Triclinic K3H3BrCl2I3 from first principles

K3H3BrCl2I3 was modelled from KHClI (Pm) by replacing 33.3% of the Cl by Br in an ordered pattern.

Method
PBEsol: plane-wave DFT (our DFT code), gave the structure
HSE06: hybrid DFT (VASP), at the PBEsol geometry
MACE-MPA-0: machine-learned potential, relaxed for itself

Computing times, on virtual CPUs of a shared Intel Xeon server
Method | k-points | One run
PBEsol (our DFT code) | 4×4×3 | 3.5 min on 1 CPU
r2SCAN (our DFT code) | 4×4×3 | 2.6 min on 1 CPU
TASK (VASP) | 4×4×3 | not given
PBE0 (our DFT code) | 2×2×2 | 2.3 min on 1 CPU
HSE06 (VASP) | 2×2×2 | not given
MACE-MPA-0 | n/a | under 1 s on 1 CPU
One run is the wall time to compute the 12-atom cell from scratch, at fixed geometry with those k-points, plus any analysis of its bands, orbitals and charges, which differs between methods.

Spin-orbit coupling is left out of the properties listed below, though the crystal holds I. The formation energy's elemental references include the Br2 molecule and the I2 molecule.

Structure
The crystal is triclinic (P1). Its primitive cell in POSCAR format:
K3H3BrCl2I3
1.0
4.8364 4.6167 -0.0149
1.467 -4.6087 -6.5182
-3.368 4.6232 -6.519
H Br Cl K I
3 1 2 3 3
Direct
0.552 0.7868 0.7393
0.9012 0.4763 0.0749
0.2238 0.1254 0.3965
0.9893 0.4205 0.9296
0.2951 0.0684 0.2692
0.6194 0.7281 0.6118
0.0012 0.9999 0.9998
0.3299 0.671 0.3407
0.6605 0.331 0.6707
0.4814 0.9078 0.9323
0.8116 0.5796 0.2682
0.1441 0.2398 0.5921

Properties
Property | Method and value
Band gap (eV) | PBEsol gives 4.03, HSE06 gives 5.02
Formation energy (eV/atom) | PBEsol gives −1.062, MACE-MPA-0 gives −1.099
Volume per atom (Å³) | PBEsol gives 36.39, MACE-MPA-0 gives 39.36
Mean static permittivity | PBEsol gives 5.7
Bulk modulus (GPa) | PBEsol gives 6

In PBEsol the gap is direct in this ordered cell; the valence edge is mainly I p. Local-orbital LDA in the program CP2K disagrees on the volume per atom, giving 32.83 Å³.

Stability
At 0 K, PBEsol finds no imaginary vibration at the zone centre, though r2SCAN in our DFT code finds almost no stiffness against one strain.